Relaxed structures: WMoO6

In WMoO6, one O atom in 24 (site 1 of 6) was replaced by N or Cl. All runs used one cell of 32 atoms, in which the atoms and the lattice relaxed.

WMoO6 (Pm), relaxed in r2SCAN+rVV10 (VASP):
{"group": "Pm", "cell": {"a": 3.833, "b": 3.721, "c": 7.076, "beta": 103.79}, "sites": [["Mo", "1a", 0.3449, 0, 0.2864], ["O", "1a", 0.2704, 0, 0.0444], ["O", "1a", 0.5618, 0, 0.6364], ["O", "1a", 0.9078, 0, 0.3247], ["O", "1b", 0.0973, 0.5, 0.6745], ["O", "1b", 0.4452, 0.5, 0.3653], ["O", "1b", 0.7298, 0.5, 0.9578], ["W", "1b", 0.6428, 0.5, 0.7105]]}

N substituting for O (site 1 of 6) in WMoO6 (Pm), 1 in 24, spin-polarized, relaxed in r2SCAN+rVV10 (VASP):
32
Lattice="0 -7.4497 0 2.1936 -3.7249 6.8529 -7.7297 3.7249 0.0287" pbc="T T T"
O -2.897 -5.587 0.301
O -6.728 -1.862 0.326
O -2.956 -1.862 0.303
O -6.745 1.862 0.308
W -2.974 -5.587 2.002
W -6.87 -1.862 2.028
W -2.926 -1.862 2.014
W -6.813 1.862 2.008
O -0.946 -5.587 2.24
N -4.78 -1.862 2.187
O -0.885 -1.862 2.232
O -4.788 -5.587 2.259
O -6.671 -3.728 2.539
O -2.749 -3.746 2.531
O -6.671 0.003 2.539
O -2.749 0.021 2.531
O 1.089 -5.587 4.324
O -2.793 -1.862 4.322
O 1.091 -9.312 4.369
O -2.785 -5.587 4.389
O -4.644 -3.717 4.645
O -4.644 -0.008 4.645
O -0.773 -7.453 4.66
O -0.773 -3.722 4.66
Mo 1.351 -7.452 4.883
Mo -2.513 -7.449 4.89
Mo -2.513 -3.726 4.89
Mo 1.351 -3.723 4.883
O 1.227 -7.428 6.549
O 1.227 -3.746 6.549
O -2.664 -7.477 6.551
O -2.664 -3.698 6.551

N substituting for O (site 1 of 6) in WMoO6 (Pm), 1 in 24, spin-polarized, relaxed in rev-vdW-DF2 (VASP):
32
Lattice="0 -7.4854 0 2.1876 -3.7427 7.0575 -7.7451 3.7427 0.0412" pbc="T T T"
O -2.908 -5.614 0.387
O -6.732 -1.871 0.42
O -2.962 -1.871 0.388
O -6.755 1.871 0.4
W -2.972 -5.614 2.099
W -6.869 -1.871 2.137
W -2.939 -1.871 2.116
W -6.821 1.871 2.112
O -0.949 -5.614 2.33
N -4.794 -1.871 2.281
O -0.89 -1.871 2.322
O -4.8 -5.614 2.362
O -2.766 -3.763 2.631
O -6.688 -3.746 2.647
O -6.688 0.003 2.647
O -2.766 0.02 2.631
O 1.087 -5.614 4.434
O -2.802 -1.871 4.438
O 1.088 -9.357 4.486
O -2.794 -5.614 4.511
O -0.781 -7.488 4.776
O -4.659 -3.735 4.77
O -0.781 -3.74 4.776
O -4.659 -0.008 4.77
Mo -2.536 -7.484 5.008
Mo 1.336 -7.487 4.996
Mo -2.536 -3.744 5.008
Mo 1.336 -3.741 4.996
O -2.678 -7.514 6.68
O 1.219 -7.462 6.672
O 1.219 -3.766 6.672
O -2.678 -3.714 6.68

Cl substituting for O (site 1 of 6) in WMoO6 (Pm), 1 in 24, spin-polarized, relaxed in r2SCAN+rVV10 (VASP):
32
Lattice="0 -7.4127 0 2.2174 -3.7064 6.8421 -8.0287 3.7064 0.0852" pbc="T T T"
O -3.077 -5.56 0.32
O -2.814 -1.853 0.301
O -7.218 -1.853 0.39
O -6.967 1.853 0.353
W -3.12 -5.56 2.018
W -2.624 -1.853 1.988
W -6.901 1.853 2.05
W -7.38 -1.853 2.083
O -1.137 -5.56 2.237
O -0.825 -1.853 2.222
O -5 -5.56 2.282
Cl -4.978 -1.853 2.327
O -2.877 -3.697 2.524
O -2.877 -0.009 2.524
O -7.072 -3.696 2.59
O -7.072 -0.01 2.59
O 1.101 -9.266 4.321
O -2.966 -5.56 4.344
O 1.024 -5.56 4.32
O -2.857 -1.853 4.379
O -0.896 -7.392 4.713
O -4.919 -3.685 4.73
O -0.896 -3.727 4.713
O -4.919 -0.022 4.73
Mo -2.629 -7.404 4.916
Mo 1.377 -7.409 4.867
Mo -2.629 -3.715 4.916
Mo 1.377 -3.71 4.867
O 1.212 -7.408 6.531
O 1.212 -3.711 6.531
O -2.818 -7.361 6.577
O -2.818 -3.758 6.577

Cl substituting for O (site 1 of 6) in WMoO6 (Pm), 1 in 24, spin-polarized, relaxed in rev-vdW-DF2 (VASP) (doubtful):
32
Lattice="0 -7.4511 0 2.214 -3.7255 7.026 -8.0388 3.7255 0.0947" pbc="T T T"
O -3.073 -5.588 0.402
O -2.801 -1.863 0.379
O -6.977 1.863 0.443
O -7.239 -1.863 0.467
W -3.112 -5.588 2.112
W -2.626 -1.863 2.08
W -7.378 -1.863 2.172
W -6.903 1.863 2.151
O -1.135 -5.588 2.337
O -0.822 -1.863 2.326
O -5.001 -5.588 2.38
Cl -4.985 -1.863 2.428
O -2.885 -3.718 2.596
O -2.885 -0.007 2.596
O -7.082 -3.721 2.662
O -7.082 -0.005 2.662
O 1.108 -9.314 4.416
O -2.965 -5.588 4.447
O 1.029 -5.588 4.407
O -2.862 -1.863 4.478
O -0.904 -7.433 4.818
O -4.931 -3.702 4.836
O -0.904 -3.743 4.818
O -4.931 -0.024 4.836
Mo -2.658 -7.444 5.027
Mo 1.354 -7.447 4.97
Mo -2.658 -3.733 5.027
Mo 1.354 -3.73 4.97
O 1.209 -7.445 6.644
O 1.209 -3.732 6.644
O -2.829 -7.401 6.7
O -2.829 -3.775 6.7
